Relaxed structures: K2S

In K2S, one S atom in 8 was replaced by N, Cl or As. All runs used one cell of 24 atoms, in which the atoms and the lattice relaxed.

Cl substituting for S in K2S (Fm-3m), 1 in 8, relaxed in PBE (GPAW):
{"group": "Fm-3m", "cell": {"a": 15.085}, "sites": [["Cl", "4a", 0, 0, 0], ["K", "32f", 0.1232, 0.1232, 0.3768], ["K", "32f", 0.1307, 0.1307, 0.1307], ["S", "4b", 0, 0, 0.5], ["S", "24d", 0, 0.25, 0.25]]}

As substituting for S in K2S (Fm-3m), 1 in 8, spin-polarized, relaxed in PBE (GPAW):
{"group": "Fm-3m", "cell": {"a": 15.052}, "sites": [["As", "4a", 0, 0, 0], ["K", "32f", 0.1242, 0.1242, 0.3758], ["K", "32f", 0.1287, 0.1287, 0.1287], ["S", "4b", 0, 0, 0.5], ["S", "24d", 0, 0.25, 0.25]]}
